Relaxed structures: MoReSe4

Sheets with different numbers of (100) layers were taken from layered MoReSe4, stacked as in the bulk. Indices refer to the conventional cell of the ordered crystal (Cm). Each sheet stands free in vacuum, and its atoms and in-plane lattice relaxed.

MoReSe4 (Cm), relaxed in r2SCAN+D3(BJ) (VASP):
{"group": "Cm", "cell": {"a": 13.159, "b": 3.263, "c": 5.748, "beta": 98.61}, "sites": [["Mo", "2a", 0.4999, 0, 0.5244], ["Re", "2a", 0.4993, 0.5, 0.9739], ["Se", "2a", 0.1207, 0.5, 0.2086], ["Se", "2a", 0.1336, 0, 0.7125], ["Se", "2a", 0.3659, 0.5, 0.6198], ["Se", "2a", 0.3786, 0, 0.1269]]}

A sheet of MoReSe4 (Cm), 1 layer, relaxed in r2SCAN+D3(BJ) (VASP):
6
Lattice="5.7674 0 0 0 3.2351 0 0 0 16.5559" pbc="T T F"
Se 3.839 0 6.507
Se 0.976 1.618 6.712
Re 5.588 0 8.276
Mo 3.045 1.618 8.276
Se 0.976 1.618 9.841
Se 3.839 0 10.046

A sheet of MoReSe4 (Cm), 2 layers, relaxed in r2SCAN+D3(BJ) (VASP):
12
Lattice="5.7551 0 0 0 3.2605 0 0 0 23.1015" pbc="T T F"
Se 3.833 0 6.534
Se 0.964 1.63 6.717
Re 5.596 0 8.282
Mo 3.021 1.63 8.284
Se 0.962 1.63 9.859
Se 3.832 0 10.03
Se 2.831 1.63 13.07
Se 5.724 0 13.239
Mo 2.021 0 14.818
Re 4.599 1.63 14.811
Se 5.719 0 16.381
Se 2.836 1.63 16.564
